Triclinic In2SeS5 from first principles

In2SeS5 was modelled from InSe3 (P1) by replacing 83.3% of the Se by S in an ordered pattern.

Structure relaxed by r2SCAN+D3(BJ) in our DFT code. Relaxed separately: the hybrid HSE06+D3(BJ) (our DFT code) and rVV10 (our DFT code).

Computing times, on virtual CPUs of a shared AMD EPYC server
Method | k-points | One run
r2SCAN+D3(BJ) (our DFT code) | 7×4×3 | 98 s on 1 CPU
rVV10 (our DFT code) | 7×4×3 | 57 s on 1 CPU
M08-HX (VASP) | 4×2×2 | not given
HSE06+D3(BJ) (our DFT code) | 4×3×2 | 81 s on 1 CPU
One run is the wall time to compute the 8-atom cell from scratch, at fixed geometry with those k-points, plus any analysis of its bands, orbitals and charges, which differs between methods. Semilocal runs correct the energies, forces and stresses of HSE06+D3(BJ) (our DFT code) for a coarse k-mesh, and a single run's time leaves them out.

The formation energy's elemental references include the S8 molecule. HSE06+D3(BJ) (our DFT code): In tests on layered crystals, this functional made a layer's own lattice about 1% too small, and put the layers about 3% too close. The HSE06+D3(BJ) k-mesh is coarse, which can put its gap about 0.05 eV off.

The crystal is triclinic (P1). Its primitive cell in POSCAR format:
In2SeS5
1.0
3.9557 0.0086 0.0055
1.4822 6.5224 0.127
1.7643 2.7631 8.022
S Se In
5 1 2
Direct
0.0337 0.654 0.217
0.0466 0.0313 0.7053
0.2885 0.4919 0.6799
0.3276 0.1086 0.327
0.3908 0.2168 0.0661
0.8291 0.7416 0.7236
0.9993 0.0207 0.9929
0.4424 0.7104 0.3849

At 0 K, r2SCAN+D3(BJ) finds no imaginary vibration at the zone centre. Its r2SCAN+D3(BJ) energy of mixing from InSe3 and InS3 in the P1 structure is −3 meV/atom.

Property | Method and value
Band gap (eV) | r2SCAN+D3(BJ) gives 1.39, HSE06+D3(BJ) gives 2.01, rVV10 gives 0.75
Formation energy (eV/atom) | r2SCAN+D3(BJ) gives −0.436, HSE06+D3(BJ) gives −0.427, rVV10 gives −0.357
Volume per atom (Å³) | r2SCAN+D3(BJ) gives 25.68, HSE06+D3(BJ) gives 24.46, rVV10 gives 26.36
Bulk modulus (GPa) | HSE06+D3(BJ) gives 23, rVV10 gives 22

In r2SCAN+D3(BJ) the gap is indirect; the valence edge is mainly S p and Se p; the conduction edge is mainly In s and S p. M08-HX typically makes a semiconductor's gap 2.1 eV too wide. The hybrid M08-HX in the program VASP disagrees on the band gap, giving 4.22 eV.